Relaxed structures: Hg5SeTe4

Films of Hg5SeTe4 with (010) faces were cut to different thicknesses. Each has the bulk's composition, and bare surfaces. Indices refer to the conventional cell of the ordered crystal (Cm). On the cubic axes of the simpler crystal in which Se and Te aren't told apart, (010) is of the type {110}. The in-plane lattice was held at the bulk's, and all atoms relaxed.

The (010) surface of Hg5SeTe4 (Cm), 4.6 Å film, relaxed in PBEsol (Quantum ESPRESSO):
20
Lattice="13.6371 0.0013 0 -2.9948 10.7552 0 0 0 15.283" pbc="T T F"
Te 3.285 3.732 6.144
Te 10.781 5.793 6.236
Te 4.829 8.037 6.223
Te -1.279 10.117 6.157
Se 9.309 1.525 6.486
Hg 3.576 1.172 7.19
Hg -0.916 7.551 7.184
Hg 11.091 3.248 7.328
Hg 5.154 5.472 7.267
Hg 6.634 9.823 7.359
Hg 1.313 4.445 7.924
Hg 13.47 0.095 8.016
Hg 2.775 8.625 7.955
Hg 7.4 2.174 8.099
Hg 8.897 6.551 8.093
Se 0.993 6.902 8.797
Te 5.46 0.415 9.047
Te -0.492 2.659 9.06
Te 7.037 4.74 9.126
Te 8.606 9.111 9.139

The (010) surface of Hg5SeTe4 (Cm), 6.8 Å film, relaxed in PBEsol (Quantum ESPRESSO):
30
Lattice="13.6371 0.0013 0 -2.9948 10.7552 0 0 0 17.566" pbc="T T F"
Te 2.988 3.832 6.27
Te 10.686 5.89 6.3
Te 4.517 8.119 6.279
Te -1.432 10.127 6.284
Se 9.101 1.611 6.445
Hg 3.51 1.215 6.978
Hg 11.039 3.241 7.022
Hg 5.073 5.504 7.001
Hg 6.535 9.861 7.023
Hg -0.852 7.531 7.073
Te 5.497 0.473 8.783
Hg 7.905 2.014 8.783
Te -0.539 2.586 8.783
Hg 1.798 4.258 8.783
Te 7.068 4.763 8.783
Hg 9.448 6.377 8.783
Se 1.028 6.895 8.783
Hg 3.282 8.462 8.783
Te 8.562 9.107 8.783
Hg -2.628 10.615 8.783
Hg 11.039 3.241 10.544
Hg -0.852 7.531 10.493
Hg 6.535 9.861 10.543
Hg 3.51 1.215 10.588
Hg 5.073 5.504 10.565
Se 9.101 1.611 11.121
Te 2.988 3.832 11.296
Te 10.686 5.89 11.266
Te 4.517 8.119 11.287
Te -1.432 10.127 11.282

The (010) surface of Hg5SeTe4 (Cm), 9.1 Å film, relaxed in PBEsol (Quantum ESPRESSO):
40
Lattice="13.6371 0.0013 0 -2.9948 10.7552 0 0 0 19.849" pbc="T T F"
Te 3.091 3.781 6.223
Te 10.783 5.862 6.21
Te 4.614 8.07 6.208
Te -1.289 10.098 6.205
Se 9.197 1.581 6.406
Hg 3.544 1.212 7.163
Hg 11.035 3.268 7.18
Hg 5.068 5.496 7.173
Hg -0.887 7.541 7.249
Hg 6.515 9.848 7.173
Hg 0.076 0.003 8.331
Hg 7.646 2.101 8.428
Hg 1.532 4.391 8.437
Hg 9.149 6.475 8.36
Hg 2.985 8.501 8.412
Te 5.444 0.461 9.024
Te -0.623 2.644 9.002
Te 6.991 4.779 9.009
Se 0.918 6.929 9.011
Te 8.493 9.144 8.967
Se 9.234 1.552 10.838
Te 10.765 5.84 10.826
Te 4.698 8.022 10.847
Te -1.325 10.156 10.84
Te 3.172 3.766 10.882
Hg 11.301 3.124 11.437
Hg -0.67 7.478 11.421
Hg 6.853 9.769 11.412
Hg 3.828 1.097 11.489
Hg 5.398 5.381 11.518
Hg 7.428 2.164 12.6
Hg 13.384 0.12 12.676
Hg 1.194 4.47 12.676
Hg 8.865 6.591 12.686
Hg 2.719 8.645 12.669
Se 0.881 6.958 13.443
Te 5.462 0.483 13.639
Te -0.707 2.691 13.641
Te 7.027 4.721 13.644
Te 8.412 9.16 13.626
